Relaxed structures: Ba2IrZnO6

Biaxial strain was applied to Ba2IrZnO6 in the (001) plane. Positive strain is tensile. The atoms and the rest of the lattice relaxed, so that the only stress is the imposed one.

Ba2IrZnO6 (Fm-3m), -2% biaxial strain in the (001) plane, spin-polarized, not the ground state, relaxed in r2SCAN:
{"group": "I4/mmm", "cell": {"a": 5.61, "c": 8.295}, "sites": [["Ba", "4d", 0, 0.5, 0.25], ["Ir", "2b", 0, 0, 0.5], ["O", "4e", 0, 0, 0.2655], ["O", "8h", 0.2431, 0.2431, 0.5], ["Zn", "2a", 0, 0, 0]]}

Ba2IrZnO6 (Fm-3m), -2% biaxial strain in the (001) plane, spin-polarized, not the ground state, relaxed in PBEsol:
{"group": "I4/mmm", "cell": {"a": 5.573, "c": 8.24}, "sites": [["Ba", "4d", 0, 0.5, 0.25], ["Ir", "2b", 0, 0, 0.5], ["O", "4e", 0, 0, 0.264], ["O", "8h", 0.2439, 0.2439, 0.5], ["Zn", "2a", 0, 0, 0]]}

Ba2IrZnO6 (Fm-3m), -2% biaxial strain in the (001) plane, spin-polarized, not the ground state, relaxed in HSE06:
{"group": "I4/mmm", "cell": {"a": 5.604, "c": 8.29}, "sites": [["Ba", "4d", 0, 0.5, 0.25], ["Ir", "2b", 0, 0, 0.5], ["O", "4e", 0, 0, 0.2676], ["O", "8h", 0.2411, 0.2411, 0.5], ["Zn", "2a", 0, 0, 0]]}

Ba2IrZnO6 (Fm-3m), -1% biaxial strain in the (001) plane, spin-polarized, not the ground state, relaxed in r2SCAN:
{"group": "I4/mmm", "cell": {"a": 5.667, "c": 8.192}, "sites": [["Ba", "4d", 0, 0.5, 0.25], ["Ir", "2b", 0, 0, 0.5], ["O", "4e", 0, 0, 0.2628], ["O", "8h", 0.2415, 0.2415, 0.5], ["Zn", "2a", 0, 0, 0]]}

Ba2IrZnO6 (Fm-3m), -1% biaxial strain in the (001) plane, spin-polarized, not the ground state, relaxed in PBEsol:
{"group": "I4/mmm", "cell": {"a": 5.629, "c": 8.137}, "sites": [["Ba", "4d", 0, 0.5, 0.25], ["Ir", "2b", 0, 0, 0.5], ["O", "4e", 0, 0, 0.2615], ["O", "8h", 0.2424, 0.2424, 0.5], ["Zn", "2a", 0, 0, 0]]}

Ba2IrZnO6 (Fm-3m), -1% biaxial strain in the (001) plane, spin-polarized, not the ground state, relaxed in HSE06:
{"group": "I4/mmm", "cell": {"a": 5.661, "c": 8.186}, "sites": [["Ba", "4d", 0, 0.5, 0.25], ["Ir", "2b", 0, 0, 0.5], ["O", "4e", 0, 0, 0.2649], ["O", "8h", 0.2395, 0.2395, 0.5], ["Zn", "2a", 0, 0, 0]]}

Ba2IrZnO6 (Fm-3m), +1% biaxial strain in the (001) plane, spin-polarized, not the ground state, relaxed in r2SCAN:
{"group": "I4/mmm", "cell": {"a": 5.782, "c": 8.006}, "sites": [["Ba", "4d", 0, 0.5, 0.25], ["Ir", "2b", 0, 0, 0.5], ["O", "4e", 0, 0, 0.2578], ["O", "8h", 0.238, 0.238, 0.5], ["Zn", "2a", 0, 0, 0]]}

Ba2IrZnO6 (Fm-3m), +1% biaxial strain in the (001) plane, spin-polarized, not the ground state, relaxed in PBEsol:
{"group": "I4/mmm", "cell": {"a": 5.743, "c": 7.953}, "sites": [["Ba", "4d", 0, 0.5, 0.25], ["Ir", "2b", 0, 0, 0.5], ["O", "4e", 0, 0, 0.257], ["O", "8h", 0.2391, 0.2391, 0.5], ["Zn", "2a", 0, 0, 0]]}

Ba2IrZnO6 (Fm-3m), +1% biaxial strain in the (001) plane, spin-polarized, not the ground state, relaxed in HSE06:
{"group": "I4/mmm", "cell": {"a": 5.775, "c": 7.996}, "sites": [["Ba", "4d", 0, 0.5, 0.25], ["Ir", "2b", 0, 0, 0.5], ["O", "4e", 0, 0, 0.2597], ["O", "8h", 0.2359, 0.2359, 0.5], ["Zn", "2a", 0, 0, 0]]}

Ba2IrZnO6 (Fm-3m), +2% biaxial strain in the (001) plane, spin-polarized, not the ground state, relaxed in r2SCAN:
{"group": "I4/mmm", "cell": {"a": 5.839, "c": 7.924}, "sites": [["Ba", "4d", 0, 0.5, 0.25], ["Ir", "2b", 0, 0, 0.5], ["O", "4e", 0, 0, 0.2554], ["O", "8h", 0.236, 0.236, 0.5], ["Zn", "2a", 0, 0, 0]]}

Ba2IrZnO6 (Fm-3m), +2% biaxial strain in the (001) plane, spin-polarized, not the ground state, relaxed in PBEsol:
{"group": "I4/mmm", "cell": {"a": 5.8, "c": 7.873}, "sites": [["Ba", "4d", 0, 0.5, 0.25], ["Ir", "2b", 0, 0, 0.5], ["O", "4e", 0, 0, 0.2548], ["O", "8h", 0.2373, 0.2373, 0.5], ["Zn", "2a", 0, 0, 0]]}

Ba2IrZnO6 (Fm-3m), +2% biaxial strain in the (001) plane, spin-polarized, not the ground state, relaxed in HSE06:
{"group": "I4/mmm", "cell": {"a": 5.833, "c": 7.914}, "sites": [["Ba", "4d", 0, 0.5, 0.25], ["Ir", "2b", 0, 0, 0.5], ["O", "4e", 0, 0, 0.2573], ["O", "8h", 0.234, 0.234, 0.5], ["Zn", "2a", 0, 0, 0]]}

Ba2IrZnO6 (Fm-3m), +2% biaxial strain in the (001) plane, other dimensions held, spin-polarized, not the ground state, relaxed in r2SCAN:
{"group": "I4/mmm", "cell": {"a": 5.839, "c": 8.096}, "sites": [["Ba", "4d", 0, 0.5, 0.25], ["Ir", "2b", 0, 0, 0.5], ["O", "4e", 0, 0, 0.2589], ["O", "8h", 0.2367, 0.2367, 0.5], ["Zn", "2a", 0, 0, 0]]}

Ba2IrZnO6 (Fm-3m), +2% biaxial strain in the (001) plane, other dimensions held, spin-polarized, not the ground state, relaxed in PBEsol:
{"group": "I4/mmm", "cell": {"a": 5.8, "c": 8.042}, "sites": [["Ba", "4d", 0, 0.5, 0.25], ["Ir", "2b", 0, 0, 0.5], ["O", "4e", 0, 0, 0.2581], ["O", "8h", 0.2378, 0.2378, 0.5], ["Zn", "2a", 0, 0, 0]]}

Ba2IrZnO6 (Fm-3m), +2% biaxial strain in the (001) plane, other dimensions held, spin-polarized, not the ground state, relaxed in HSE06:
{"group": "I4/mmm", "cell": {"a": 5.833, "c": 8.087}, "sites": [["Ba", "4d", 0, 0.5, 0.25], ["Ir", "2b", 0, 0, 0.5], ["O", "4e", 0, 0, 0.2609], ["O", "8h", 0.2345, 0.2345, 0.5], ["Zn", "2a", 0, 0, 0]]}
